La6Pd3PtGe4 (C2)

La6Pd3PtGe4 was modelled from La3Ni2Ge2 (Immm) by replacing Ni by Pd, then replacing 25% of the Pd by Pt in an ordered pattern.

How was it computed?
r2SCAN: meta-GGA DFT, gave the structure
HSE06: hybrid DFT, relaxed for itself
PBEsol: plane-wave DFT, relaxed for itself

Computing times, on virtual CPUs of a shared AMD EPYC server
Method | k-points | One run
r2SCAN | 5×5×5 | 3.1 min on 2 CPUs
PBEsol | 5×5×5 | 2.8 min on 1 CPU
HSE06 | 5×5×5 | 1.8 min on 12 CPUs
One run is the wall time to compute the 14-atom cell from scratch, at fixed geometry with those k-points, plus any analysis of its bands, orbitals and charges, which differs between methods.

HSE06 tends to make a metal's bands too wide and its moments too large, so a GGA is often nearer to measurement. The density of states is a broadened average over interpolated bands, and can be 20% or more from the value at the Fermi level itself.

Where are the atoms?
The crystal is monoclinic (C2). Its primitive cell in extended XYZ format, in Å:
14
Lattice="4.4524 4.3299 0 4.4528 -4.3303 0 -2.2262 -2.1649 -9.2549" pbc="T T T"
Pt 2.226 -2.165 -1.331
Pd 2.226 2.165 -1.315
Pd 0 0 -7.922
Pd 4.453 0 -7.939
Ge 4.455 -2.165 -2.635
Ge 4.45 2.165 -2.635
Ge 2.222 -4.331 -6.604
Ge 2.23 0.001 -6.604
La 0 0 -0.017
La 4.453 0 -0.02
La 4.448 -2.166 -5.915
La 0.005 -2.165 -5.915
La 6.68 -0.002 -3.339
La 2.226 0.002 -3.339

What does the calculation predict?
Property | Method and value
Formation energy (eV/atom) | r2SCAN gives −0.966, HSE06 gives −1.013, PBEsol gives −0.869
Volume per atom (Å³) | r2SCAN gives 25.49, HSE06 gives 25.50, PBEsol gives 24.46
Density of states within 0.4 eV of E_F (states/eV per atom) | r2SCAN gives 0.72, HSE06 gives 0.59, PBEsol gives 0.86

It has no band gap in r2SCAN, and the states at the Fermi level are mainly La d and Ge p. It has none in HSE06 either.

What is known of its stability?
At 0 K, the machine-learned potential PET-MAD-S 1.6 finds no imaginary vibration at the zone centre.